Relaxed structures: Zr2N2S

Hydrostatic pressure was applied to Zr2N2S. The atoms and the lattice relaxed at each pressure.

Zr2N2S (P-3m1), relaxed in PBEsol (VASP):
{"group": "P-3m1", "cell": {"a": 3.594, "c": 6.371}, "sites": [["N", "2d", "1/3", "2/3", 0.3648], ["S", "1a", 0, 0, 0], ["Zr", "2d", "1/3", "2/3", 0.7051]]}

Zr2N2S (P-3m1), relaxed in WC (Quantum ESPRESSO):
{"group": "P-3m1", "cell": {"a": 3.598, "c": 6.379}, "sites": [["N", "2d", "1/3", "2/3", 0.3648], ["S", "1a", 0, 0, 0], ["Zr", "2d", "1/3", "2/3", 0.7052]]}

Zr2N2S (P-3m1), relaxed in MS2 (VASP):
{"group": "P-3m1", "cell": {"a": 3.61, "c": 6.425}, "sites": [["N", "2d", "1/3", "2/3", 0.3653], ["S", "1a", 0, 0, 0], ["Zr", "2d", "1/3", "2/3", 0.704]]}

Zr2N2S (P-3m1), at 2 GPa, relaxed in PBEsol (VASP):
{"group": "P-3m1", "cell": {"a": 3.582, "c": 6.34}, "sites": [["N", "2d", "1/3", "2/3", 0.3645], ["S", "1a", 0, 0, 0], ["Zr", "2d", "1/3", "2/3", 0.7059]]}

Zr2N2S (P-3m1), at 2 GPa, relaxed in WC (Quantum ESPRESSO):
{"group": "P-3m1", "cell": {"a": 3.586, "c": 6.348}, "sites": [["N", "2d", "1/3", "2/3", 0.3644], ["S", "1a", 0, 0, 0], ["Zr", "2d", "1/3", "2/3", 0.7059]]}

Zr2N2S (P-3m1), at 4 GPa, relaxed in PBEsol (VASP):
{"group": "P-3m1", "cell": {"a": 3.571, "c": 6.31}, "sites": [["N", "2d", "1/3", "2/3", 0.3642], ["S", "1a", 0, 0, 0], ["Zr", "2d", "1/3", "2/3", 0.7066]]}

Zr2N2S (P-3m1), at 4 GPa, relaxed in WC (Quantum ESPRESSO):
{"group": "P-3m1", "cell": {"a": 3.575, "c": 6.318}, "sites": [["N", "2d", "1/3", "2/3", 0.3642], ["S", "1a", 0, 0, 0], ["Zr", "2d", "1/3", "2/3", 0.7067]]}

Zr2N2S (P-3m1), at 8 GPa, relaxed in PBEsol (VASP):
{"group": "P-3m1", "cell": {"a": 3.55, "c": 6.254}, "sites": [["N", "2d", "1/3", "2/3", 0.3637], ["S", "1a", 0, 0, 0], ["Zr", "2d", "1/3", "2/3", 0.708]]}

Zr2N2S (P-3m1), at 8 GPa, relaxed in WC (Quantum ESPRESSO):
{"group": "P-3m1", "cell": {"a": 3.554, "c": 6.263}, "sites": [["N", "2d", "1/3", "2/3", 0.3636], ["S", "1a", 0, 0, 0], ["Zr", "2d", "1/3", "2/3", 0.708]]}

Zr2N2S (P-3m1), at 8 GPa, relaxed in MS2 (VASP):
{"group": "P-3m1", "cell": {"a": 3.565, "c": 6.312}, "sites": [["N", "2d", "1/3", "2/3", 0.364], ["S", "1a", 0, 0, 0], ["Zr", "2d", "1/3", "2/3", 0.7067]]}
